Magnetic moments of EuPd2Al3 (P6/mmm)

The starting structure is Materials Project mp-1189717.

Method
VASP relaxed the atoms and the lattice in PBE+U, with PBE PAW potentials (Al, Pd, Eu), a 520 eV cutoff, Gaussian smearing of 0.1 eV, U = 6 eV on Eu f and 3×3×6 k-points along the computed cell's own vectors. The spins are collinear and spin–orbit coupling is left out, so no moment has an orbital part. An atom's moment is the part within a sphere round it, so the atoms' moments needn't add up to the cell's. In a test, a search of spin orders like the one below ended with antiparallel spins for three in four known antiferromagnets, and with parallel ones for seven in eight ferromagnets.

Computing times, on virtual CPUs of a shared Intel Xeon server
Method | k-points | Work | Runs | Total CPU time
PBE+U (VASP) | 3×3×6 | 1 cell of 18 atoms, relaxed | 4 | 13 h
A total includes any relaxation, mostly from another method's geometry, and further runs for band edges, spin states, other properties or references, whose cells and meshes can differ.

The PBE+U formation energy is against the pure elements, each relaxed by the same method, and has no fitted corrections. In a test on known compounds, such values lay typically 0.05 eV per atom from measured enthalpies, and over 0.18 in one case of ten. It doesn't show whether the crystal is stable against other compounds.

Results
Property | Method and value
Net spin moment of the 18-atom cell | PBE+U gives 21.72 μB
Formation energy | PBE+U gives −0.727 eV/atom
Volume | PBE+U gives 18.86 Å³ per atom

In PBE+U the state given has parallel spins, and no gap or one of under 0.1 eV. Its spins started with sizes of 7 μB on Eu. The crystal was first relaxed from a start with parallel spins, and two other patterns of signs were then tried at that geometry. The first state is the one given. The nearest other had antiparallel spins that don't cancel, with a net moment of 7.17 μB for this cell, and lay 4 meV per atom of Eu above it. So small a difference leaves the true order open. The relaxation kept the symmetry of the atoms and their starting spins. Any distortions of under 0.02 Å were then averaged out.

Structure
The crystal is hexagonal, P6/mmm (No. 191), with a = 9.566 Å, c = 4.283 Å. These and the sites are of the conventional cell, and the computed one has 18 atoms.

Element | Site | Position | Spin moment in PBE+U (μB)
Al | 6k | 0, 0.3034, 1/2 | 0.00
Al | 3f | 0, 1/2, 0 | 0.00
Pd | 6l | 0.1843, 0.3686, 0 | 0.02
Eu | 2d | 1/3, 2/3, 1/2 | 6.72
Eu | 1a | 0, 0, 0 | 6.74

Experiment
The measured lattice constant a is 9.46 Å (Cordier and Dietrich, 1997), while PBE+U gives 9.566 Å. The measured lattice constant c is 4.275 Å (Cordier and Dietrich, 1997), while PBE+U gives 4.283 Å.